Tetragonal HfZrTi2Cu4Si8 from first principles

HfZrTi2Cu4Si8 was derived from ZrTiCu2Si4 (P4mm) by replacing 50% of the Zr by Hf in an ordered pattern.

How was it computed?
r2SCAN: meta-GGA DFT (VASP), gave the structure
PBEsol: plane-wave DFT (VASP), relaxed for itself
PET-OMAD-S: machine-learned potential, relaxed for itself

Computing times, on virtual CPUs of a shared Intel Xeon server
Method | k-points | One run
r2SCAN (VASP) | 6×6×6 | not given
r2SCAN (GPAW) | 6×6×6 | 9.9 min on 8 CPUs
PBEsol (VASP) | 6×6×6 | not given
PET-OMAD-S | n/a | under 1 s on 1 CPU
One run is the wall time to compute the 16-atom cell from scratch, at fixed geometry with those k-points, plus any analysis of its bands, orbitals and charges, which differs between methods.

The density of states is a broadened average over interpolated bands, and can be 20% or more from the value at the Fermi level itself. The k-mesh alone can make changes of about 3% in the density of states, so its trend here is hardly resolved.

Where are the atoms?
The crystal is tetragonal (I4mm). Its primitive cell in POSCAR format:
HfZrTi2Cu4Si8
1.0
-3.6254 3.6254 0
-3.6254 -3.6254 0
3.6254 0 8.7777
Si Ti Cu Hf Zr
8 2 4 1 1
Direct
0.2701 0.2701 0.5401
0.7697 0.7697 0.5394
0.448 0.948 0.896
0.948 0.448 0.896
0.872 0.872 0.2426
0.3706 0.3706 0.2426
0.3706 0.872 0.2426
0.872 0.3706 0.2426
0.2329 0.7329 0.4658
0.7329 0.2329 0.4658
0.1095 0.1095 0.7199
0.6103 0.6103 0.7199
0.6103 0.1095 0.7199
0.1095 0.6103 0.7199
0.9998 0.9998 0.9996
0.4999 0.4999 0.9998

What does the calculation predict?
Property | Method and value
Formation energy (eV/atom) | r2SCAN gives −0.462, PBEsol gives −0.551, PET-OMAD-S gives −0.554
Volume per atom (Å³) | r2SCAN gives 14.42, PBEsol gives 14.16, PET-OMAD-S gives 14.15
Bulk modulus (GPa) | PET-OMAD-S gives 131
Density of states within 0.4 eV of E_F (states/eV per atom) | r2SCAN gives 0.38, PBEsol gives 0.40

It has no band gap in r2SCAN.

What is known of its stability?
At 0 K, PET-OMAD-S finds no imaginary vibration in a supercell of 64 atoms.